Crystal record: Zn2SnGeAsSb3 (P1)

Zn2SnGeAsSb3 was modelled from Zn2Sn2AsSb3 (C2) by replacing 50% of the Sn by Ge in an ordered pattern.

VASP relaxed the cell in r2SCAN, with PBE PAW potentials (Zn, Ge_d, As, Sn_d, Sb), a 500 eV cutoff, Gaussian smearing of 0.1 eV. That geometry also served for the hybrid HSE06 (VASP). A copy was also relaxed with PBEsol (VASP).

Computing times, on virtual CPUs of a shared Intel Xeon server
Method | k-points | One run
r2SCAN (VASP) | 7×7×7 | not given
r2SCAN (GPAW) | 7×7×7 | 13 min on 8 CPUs
PBEsol (VASP) | 7×7×7 | not given
MGGAC (VASP) | 7×7×7 | not given
rSCAN (VASP) | 7×7×7 | not given
HSE06 (VASP) | 4×4×4 | not given
One run is the wall time to compute the 8-atom cell from scratch, at fixed geometry with those k-points, plus any analysis of its bands, orbitals and charges, which differs between methods.

Spin-orbit coupling is left out of the properties listed below, though the crystal holds Sb. The density of states is a broadened average over interpolated bands, and can be 20% or more from the value at the Fermi level itself.

The crystal is triclinic (P1). Its primitive cell in extended XYZ format, in Å:
8
Lattice="6.7994 -3.0506 -0.0053 6.8055 3.0644 -0.0036 -2.7113 -0.0012 5.4687" pbc="T T T"
Zn -0.694 0.001 4.678
Zn 11.595 -0.001 0.785
As 5.536 1.678 2.691
Ge 7.418 0.167 2.086
Sn 3.476 0.159 3.366
Sb 6.808 -1.511 0.09
Sb 8.066 -1.361 4.162
Sb 9.528 1.541 1.242

Property | Method and value
Band gap (eV) | r2SCAN gives 0.11, HSE06 gives 0.44, PBEsol gives 0.00
Formation energy (eV/atom) | r2SCAN gives −0.105, PBEsol gives −0.016
Volume per atom (Å³) | r2SCAN gives 28.43, PBEsol gives 28.04
Density of states within 0.4 eV of E_F (states/eV per atom) | PBEsol gives 0.07

The r2SCAN gap is so narrow that the bands may be crossed or inverted. MGGAC in the program VASP disagrees on the band gap, giving 0.71 eV.

At 0 K, the machine-learned potential PET-OMat-S finds no imaginary vibration in a supercell of 64 atoms. Its r2SCAN energy of mixing from Zn2Sn2AsSb3 and Zn2Ge2AsSb3 in the C2 structure is +6 meV/atom.